Relaxed structures: TiTaCo2Si2

Films of TiTaCo2Si2 with (100) faces were cut to different thicknesses. Each has the bulk's composition, and bare surfaces. Indices refer to the conventional cell of the ordered crystal (Pmn21). The in-plane lattice was held at the bulk's, and all atoms relaxed.

The (100) surface of TiTaCo2Si2 (Pmn21), 3.6 Å film, relaxed in PBEsol (Quantum ESPRESSO):
12
Lattice="6.1072 0 0 0 6.8906 0 0 0 14.8199" pbc="T T F"
Si 5.886 3.796 6.279
Si 3.274 6.54 6.278
Co 3.609 4.174 6.513
Co 5.551 6.161 6.514
Ti 1.528 1.724 6.58
Ta 4.58 1.722 7.215
Ta 1.527 5.168 7.605
Ti 4.579 5.169 8.24
Co 2.498 0.729 8.306
Co 0.557 2.716 8.306
Si 0.222 0.351 8.541
Si 2.833 3.094 8.542

The (100) surface of TiTaCo2Si2 (Pmn21), 5.5 Å film, relaxed in PBEsol (Quantum ESPRESSO):
18
Lattice="6.1072 0 0 0 6.8906 0 0 0 16.6398" pbc="T T F"
Si 0.518 3.844 6.336
Si 3.539 6.495 6.359
Co 2.816 4.252 6.461
Co 5.79 6.032 6.492
Ti 1.317 1.246 6.689
Ta 4.388 2.236 6.712
Si 5.535 0.437 8.32
Co 3.119 0.708 8.32
Co 0.13 2.735 8.32
Si 2.467 3.008 8.32
Ti 4.631 4.78 8.32
Ta 1.568 5.582 8.32
Ta 4.388 2.236 9.927
Ti 1.317 1.246 9.951
Co 5.79 6.032 10.147
Co 2.816 4.252 10.179
Si 0.518 3.844 10.304
Si 3.539 6.495 10.281

The (100) surface of TiTaCo2Si2 (Pmn21), 7.3 Å film, relaxed in PBEsol (Quantum ESPRESSO):
24
Lattice="6.1072 0 0 0 6.8906 0 0 0 18.4597" pbc="T T F"
Si 0.149 4.032 6.306
Si 3.268 6.312 6.298
Ti 1.543 1.515 6.519
Ta 4.606 1.941 6.568
Co 2.491 3.95 6.619
Co 5.577 6.379 6.67
Ti 4.474 4.749 8.122
Ta 1.44 5.569 8.127
Co 3.745 0.478 8.334
Co 0.684 2.963 8.314
Si 6.036 0.819 8.417
Si 2.922 2.635 8.389
Si 0.071 4.265 10.043
Co 2.362 3.924 10.126
Si 3.185 6.081 10.071
Co 5.423 6.408 10.146
Ti 1.633 1.304 10.338
Ta 4.667 2.124 10.333
Co 3.616 0.504 11.84
Co 0.53 2.934 11.79
Ti 4.564 4.96 11.941
Ta 1.501 5.386 11.892
Si 5.958 0.587 12.154
Si 2.84 2.867 12.162
